Relaxed structures: MgZnPtO4

In MgZnPtO4, a fraction x of the Zn atoms was replaced by Cd. Every composition used one cell of 14 atoms with 2 of these sites, and the atoms and the lattice relaxed.

MgZnPtO4 (Imma), relaxed in PBEsol (our DFT code):
{"group": "Imma", "cell": {"a": 5.902, "b": 6.128, "c": 8.484}, "sites": [["Mg", "4d", 0.25, 0.25, 0.75], ["O", "8h", 0, 0.0214, 0.7621], ["O", "8i", 0.2256, 0.25, 0.9982], ["Pt", "4a", 0, 0, 0], ["Zn", "4e", 0, 0.25, 0.3503]]}

MgZnPtO4 (Imma), relaxed in AM05 (VASP):
{"group": "Imma", "cell": {"a": 5.916, "b": 6.133, "c": 8.505}, "sites": [["Mg", "4d", 0.25, 0.25, 0.75], ["O", "8h", 0, 0.0218, 0.7626], ["O", "8i", 0.225, 0.25, 0.9981], ["Pt", "4a", 0, 0, 0], ["Zn", "4e", 0, 0.25, 0.3501]]}

MgZnPtO4 (Imma), relaxed in mBEEF (VASP):
{"group": "Imma", "cell": {"a": 5.938, "b": 6.118, "c": 8.511}, "sites": [["Mg", "4d", 0.25, 0.25, 0.75], ["O", "8h", 0, 0.0216, 0.7628], ["O", "8i", 0.2233, 0.25, 0.9961], ["Pt", "4a", 0, 0, 0], ["Zn", "4e", 0, 0.25, 0.354]]}

Mg2ZnCdPt2O8 (Imm2), relaxed in PBEsol (our DFT code):
{"group": "Imm2", "cell": {"a": 6.004, "b": 6.225, "c": 8.658}, "sites": [["Cd", "2a", 0, 0, 0.6479], ["Mg", "4c", 0.2476, 0, 0.2492], ["O", "4c", 0.2137, 0.5, 0.9917], ["O", "4c", 0.2217, 0, 0.0025], ["O", "4d", 0, 0.2295, 0.2369], ["O", "4d", 0, 0.2863, 0.771], ["Pt", "4d", 0, 0.2508, 0.0004], ["Zn", "2b", 0, 0.5, 0.349]]}

Mg2ZnCdPt2O8 (Imm2), relaxed in AM05 (VASP):
{"group": "Imm2", "cell": {"a": 6.022, "b": 6.232, "c": 8.684}, "sites": [["Cd", "2a", 0, 0, 0.6477], ["Mg", "4c", 0.2477, 0, 0.2493], ["O", "4c", 0.2129, 0.5, 0.9914], ["O", "4c", 0.2209, 0, 0.0028], ["O", "4d", 0, 0.229, 0.2363], ["O", "4d", 0, 0.2868, 0.7717], ["Pt", "4d", 0, 0.2507, 0.0005], ["Zn", "2b", 0, 0.5, 0.3484]]}

Mg2ZnCdPt2O8 (Imm2), relaxed in mBEEF (VASP):
{"group": "Imm2", "cell": {"a": 6.034, "b": 6.212, "c": 8.711}, "sites": [["Cd", "2a", 0, 0, 0.6455], ["Mg", "4c", 0.248, 0, 0.2493], ["O", "4c", 0.2123, 0.5, 0.99], ["O", "4c", 0.2204, 0, 0.0042], ["O", "4d", 0, 0.2289, 0.2354], ["O", "4d", 0, 0.2864, 0.7723], ["Pt", "4d", 0, 0.2509, 0.0002], ["Zn", "2b", 0, 0.5, 0.3515]]}

MgCdPtO4 (Imma), relaxed in PBEsol (our DFT code):
{"group": "Imma", "cell": {"a": 6.082, "b": 6.306, "c": 8.835}, "sites": [["Cd", "4e", 0, 0.25, 0.6475], ["Mg", "4c", 0.25, 0.25, 0.25], ["O", "8h", 0, 0.0348, 0.2277], ["O", "8i", 0.2115, 0.25, 0.0086], ["Pt", "4a", 0, 0, 0]]}
